Crystal record: LiSrVO4 (Cmcm)

The starting structure is that of NaCaVO4 (Cmcm), with Ca replaced by Sr, and Na replaced by Li.

Method
VASP relaxed the atoms and the lattice in PBE+U, with PBE PAW potentials (Li_sv, O, V_pv, Sr_sv), a 520 eV cutoff, Gaussian smearing of 0.05 eV, U = 3.25 eV on V d and 4×4×3 k-points along the computed cell's own vectors. r2SCAN was run once at that geometry, with no U, from the same starting spins. The spins are collinear and spin–orbit coupling is left out, so no moment has an orbital part. An atom's moment is the part within a sphere round it, so the atoms' moments needn't add up to the cell's.

Computing times, on virtual CPUs of a shared server
Method | k-points | Work | Runs | Total CPU time
PBE+U (VASP) | 4×4×3 | 1 cell of 14 atoms, relaxed | 5 | 84 min
r2SCAN (VASP) | 4×4×3 | 1 cell of 14 atoms, fixed geometry | 1 | 13 min
A total includes any relaxation, mostly from another method's geometry, and further runs for band edges, spin states, other properties or references, whose cells and meshes can differ.

The PBE+U formation energy is against the pure elements, each relaxed by the same method but with no U on V. It includes the fitted corrections of Wang et al. (2021) that the Materials Project uses: −0.687 eV for each O and −1.700 eV for each V. In a test on known compounds, such values lay typically 0.05 eV per atom from measured enthalpies, and over 0.18 in one case of ten. It doesn't show whether the crystal is stable against other compounds.

Structure
The crystal is orthorhombic, Cmcm (No. 63), with a = 6.334 Å, b = 9.432 Å, c = 6.919 Å. These and the sites are of the conventional cell, and the computed one has 14 atoms.

Element | Site | Position | Spin moment in PBE+U (μB) | Spin moment in r2SCAN (μB)
Li | 4c | 0, 0.1477, 1/4 | 0.00 | 0.00
O | 8f | 0, 0.2337, 0.5394 | 0.00 | 0.00
O | 8g | 0.2169, 0.0164, 3/4 | 0.00 | 0.00
V | 4c | 0, 0.1344, 3/4 | 0.00 | 0.00
Sr | 4b | 0, 1/2, 0 | 0.00 | 0.00

Results
Net spin moment of the 14-atom cell: PBE+U gives 0.00 μB, r2SCAN gives 0.00 μB
Formation energy: PBE+U gives −2.778 eV/atom
Volume: PBE+U gives 14.76 Å³ per atom

In PBE+U the state given has no atom with a moment of 0.1 μB or more, and a gap at the computed k-points. Its spins started with sizes of 3 μB on V. The crystal was first relaxed from a start with parallel spins, and two other patterns of signs were then tried at that geometry. Both ended with much the same moments as the first. An order that wasn't tried may lie lower. The relaxation kept the symmetry of the atoms and their starting spins. Any distortions of under 0.02 Å were then averaged out.